Crystal record: Cr8AgO13 (R-3)

The starting structure is that of NaTi8O13 (R-3), with Ti replaced by Cr, and Na replaced by Ag.

Method
VASP relaxed the atoms and the lattice in PBE+U, with PBE PAW potentials (O, Cr_pv, Ag), a 520 eV cutoff, Gaussian smearing of 0.05 eV, U = 3.7 eV on Cr d and 4×4×4 k-points along the computed cell's own vectors. r2SCAN was run once at that geometry, with no U, from the same starting spins. Its potential for Cr has the 3p shell in the core. The spins are collinear and spin–orbit coupling is left out, so no moment has an orbital part. An atom's moment is the part within a sphere round it, so the atoms' moments needn't add up to the cell's. In a test, such moments on V to Ni lay typically 0.2 to 0.4 μB from measured ordered moments. In a test, a search of spin orders like the one below ended with antiparallel spins for three in four known antiferromagnets, and with parallel ones for seven in eight ferromagnets.

Computing times, on virtual CPUs of a shared Intel Xeon server
Method | k-points | Work | Runs | Total CPU time
PBE+U (VASP) | 4×4×4 | 1 cell of 22 atoms, relaxed | 5 | 1.9 h
r2SCAN (VASP) | 4×4×4 | 1 cell of 22 atoms, fixed geometry | 1 | 32 min
A total includes any relaxation, mostly from another method's geometry, and further runs for band edges, spin states, other properties or references, whose cells and meshes can differ.

In a metal, r2SCAN tends to overstate moments. The PBE+U formation energy is against the pure elements, each relaxed by the same method but with no U on Cr. It includes the fitted corrections of Wang et al. (2021) that the Materials Project uses: −0.687 eV for each O and −1.999 eV for each Cr. In a test on known compounds, such values lay typically 0.05 eV per atom from measured enthalpies, and over 0.18 in one case of ten. It doesn't show whether the crystal is stable against other compounds.

Results
Property | Method and value
Net spin moment of the 22-atom cell | PBE+U gives 23.00 μB, r2SCAN gives 22.99 μB
Formation energy | PBE+U gives −2.063 eV/atom
Volume | PBE+U gives 11.18 Å³ per atom

In PBE+U the state given has parallel spins, and no gap or one of under 0.1 eV. Its spins started with sizes of 4 μB on Cr. The crystal was first relaxed from a start with parallel spins, and two other patterns of signs were then tried at that geometry. The first state is the one given. The nearest other had antiparallel spins that cancel, and lay 32 meV per atom of Cr above it. An order that wasn't tried may lie lower. The relaxation kept the symmetry of the atoms and their starting spins. Any distortions of under 0.02 Å were then averaged out.

Structure
The crystal is trigonal (R-3). Its 22-atom cell in JSON:
{"lattice_angstrom": [[3.9119, 2.2585, 4.641], [-3.9119, 2.2585, 4.641], [0.0, -4.517, 4.641]], "species": ["O", "O", "O", "O", "O", "O", "O", "O", "O", "O", "O", "O", "O", "Cr", "Cr", "Cr", "Cr", "Cr", "Cr", "Cr", "Cr", "Ag"], "fractional": [[0.0, 0.0, 0.0], [0.1884, 0.2387, 0.5863], [0.5863, 0.1884, 0.2387], [0.2387, 0.5863, 0.1884], [0.8116, 0.7613, 0.4137], [0.4137, 0.8116, 0.7613], [0.7613, 0.4137, 0.8116], [0.3528, 0.194, 0.9615], [0.9615, 0.3528, 0.194], [0.194, 0.9615, 0.3528], [0.6472, 0.806, 0.0385], [0.0385, 0.6472, 0.806], [0.806, 0.0385, 0.6472], [0.6714, 0.1362, 0.9378], [0.9378, 0.6714, 0.1362], [0.1362, 0.9378, 0.6714], [0.3286, 0.8638, 0.0622], [0.0622, 0.3286, 0.8638], [0.8638, 0.0622, 0.3286], [0.2662, 0.2662, 0.2662], [0.7338, 0.7338, 0.7338], [0.5, 0.5, 0.5]]}

Spin moments in μB, in the same order of atoms:
PBE+U: −0.01 −0.08 −0.08 −0.08 −0.08 −0.08 −0.08 −0.06 −0.06 −0.06 −0.06 −0.06 −0.06 2.92 2.92 2.92 2.92 2.92 2.92 2.87 2.87 0.00
r2SCAN: 0.04 −0.02 −0.02 −0.02 −0.02 −0.02 −0.02 −0.02 −0.02 −0.02 −0.02 −0.02 −0.02 2.83 2.83 2.83 2.83 2.83 2.83 2.78 2.78 0.01